Crystal record: Rb2CdGeSe4 (C2)

This crystal was built from K2CdGeSe4 (I-4) by replacing K by Rb, then rearranging the Ge and Cd atoms into a pattern of space group C2.

How was it computed?
Structure relaxed by HSE06 in the program VASP. Also run on that structure: G0W0@r2SCAN (VASP).

Computing times, on virtual CPUs of a shared Intel Xeon server
Method | k-points | One run
HSE06 (VASP) | 2×2×2 | 17 min on 16 CPUs
r2SCAN (VASP) | 3×3×3 | 5.5 min on 12 CPUs
PBEsol0 (VASP) | 2×2×2 | 11 min on 16 CPUs
G0W0@r2SCAN (VASP) | 1×1×1 | 13 min on 12 CPUs
evGW0@PBEsol (VASP) | 1×1×1 | 10 min on 12 CPUs
One run is the wall time to compute the 24-atom cell from scratch, at fixed geometry with those k-points, plus any analysis of its bands, orbitals and charges, which differs between methods. Semilocal runs correct the energies, forces and stresses of HSE06 (VASP) for a coarse k-mesh, and a single run's time leaves them out.

A machine-learned potential finds that this structure, once disturbed, distorts and gains at least 8 meV per atom. The G0W0@r2SCAN gap is rough, as its basis and k-mesh aren't fully converged. The HSE06 k-mesh is coarse, which can put its gap about 0.05 eV off.

Where are the atoms?
data_Rb2CdGeSe4
_symmetry_space_group_name_H-M 'C2'
_symmetry_Int_Tables_number 5
_cell_length_a 10.78
_cell_length_b 27.583
_cell_length_c 7.509
_cell_angle_alpha 90
_cell_angle_beta 133.97
_cell_angle_gamma 90
loop_
_atom_site_label
_atom_site_fract_x
_atom_site_fract_y
_atom_site_fract_z
Rb1 0 0.9908 0
Rb2 0 0.3424 0
Rb3 0 0.6714 0
Rb4 0 0.5634 0.5
Rb5 0 0.9299 0.5
Rb6 0 0.2474 0.5
Ge1 0 0.0881 0.5
Cd1 0 0.4114 0.5
Cd2 0 0.7544 0.5
Se1 0.1509 0.1278 0.3997
Se2 0.1607 0.4594 0.4162
Se3 0.3457 0.2846 0.6328
Se4 0.2731 0.5511 0.1257
Se5 0.215 0.8724 0.0533
Se6 0.2263 0.2066 0.0822
Ge2 0 0.1673 0
Cd3 0 0.4989 0
Ge3 0 0.8309 0

What is known of its stability?
At 0 K, the machine-learned potential SevenNet-0+D3(BJ) finds a vibration that is very soft or unstable. In HSE06 another ordering, of space group I-4, lies 46 meV/atom lower.

What does the calculation predict?
Property | HSE06 | G0W0@r2SCAN
Band gap (eV) | 1.80 | 2.19
Formation energy (eV/atom) | −0.850 | n/a
Volume per atom (Å³) | 33.48 | n/a

In HSE06 the gap is direct in this ordered cell; the valence edge is mainly Se p; the conduction edge is mainly Se p and Ge s. The self-consistent evGW0@PBEsol in the program VASP gives a band gap of 2.10 eV. PBEsol in the program GPAW disagrees on the band gap, giving 0.84 eV. Local-orbital optB88-vdW in the program SIESTA disagrees on the band gap, giving 0.87 eV.